Trigonal HgMnTe2 from first principles

HgMnTe2 was derived from CdZnTe2 (Cm; itself made from CdTe by substitution) by replacing Cd by Hg, then replacing Zn by Mn.

PBEsol: plane-wave DFT (VASP), gave the structure
LDA+SOC: all-electron DFT (Elk), at the PBEsol geometry
PET-OMat-S: machine-learned potential, relaxed for itself

Computing times, on virtual CPUs of a shared Intel Xeon server
Method | k-points | One run
PBEsol (VASP) | 10×10×6 | not given
LDA+SOC (Elk) | 10×10×6 | 64 min on 8 CPUs
r2SCAN (VASP) | 10×10×6 | not given
HSE06 (VASP) | 10×10×6 | not given
PET-OMat-S | n/a | under 1 s on 1 CPU
PBEsol+DMFT (w2dynamics) | 10×10×6 | not given
One run is the wall time to compute the 4-atom cell from scratch, at fixed geometry with those k-points, plus any analysis of its bands, orbitals and charges, which differs between methods. HSE06 (VASP) takes its exact exchange from every second k-point along each axis. DMFT's k-points and times are for primitive cells, which can have fewer atoms, and one run covers its bands and all the iterations of its loop.

The formation energy's elemental references include antiferromagnetic fcc Mn. Optical values are for the mean permittivity over polarisations, from direct transitions, broadened by 0.1 eV or more, and lack excitons, local fields and phonons. They have a k-mesh of their own (18×18×12), which can leave them a few per cent off. Where d or f shells are partly filled, semilocal DFT can put their empty levels several eV too low, or make an insulator a metal, and the spectrum is then far off. Bulk HgMnTe2 was computed with parallel spins. At its relaxed geometry under PBEsol, the lower of two antiparallel starts ends about 110 meV per magnetic atom lower, so the moment, gap and stability given are not the ground state's.

The crystal is trigonal (P3m1). Its primitive cell in JSON:
{"lattice_angstrom": [[3.913, -2.2592, 0.0], [0.0, 4.5184, 0.0], [0.0, 0.0, 7.3]], "species": ["Mn", "Hg", "Te", "Te"], "fractional": [[0.3333, 0.1667, 0.0066], [0.6667, 0.8333, 0.4945], [0.6667, 0.8333, 0.1091], [0.3333, 0.1667, 0.6397]]}

Property | Method and value
Formation energy (eV/atom) | PBEsol gives −0.009, PET-OMat-S gives −0.130
Spin moment per atom (μB) | PBEsol gives 1.24, LDA+SOC gives 1.22
Volume per atom (Å³) | PBEsol gives 32.27, PET-OMat-S gives 34.23
Reflectance at 589 nm (%) | PBEsol gives 36.8

It has no band gap in PBEsol, and the states at the Fermi level are mainly Mn d. r2SCAN in the program VASP disagrees on the formation energy, giving −0.375 eV/atom. VdW-DF2 in the program VASP disagrees on the volume per atom, giving 37.29 Å³. Dynamical mean-field theory (PBEsol+DMFT in w2dynamics; U = 6 eV and J = 0.76 eV on Mn d; a static U of 2 eV on Te p) describes the paramagnet at 600 K. Such results depend on U and J, and a gap is typically 0.6 eV off. The paramagnet is an insulator, whose states are 14% Mn d just below the gap and 84% just above. It has a gap of about 0.6 eV and unscreened d moments of up to 4.3 μB.

At 0 K, PBEsol finds no imaginary vibration at the zone centre.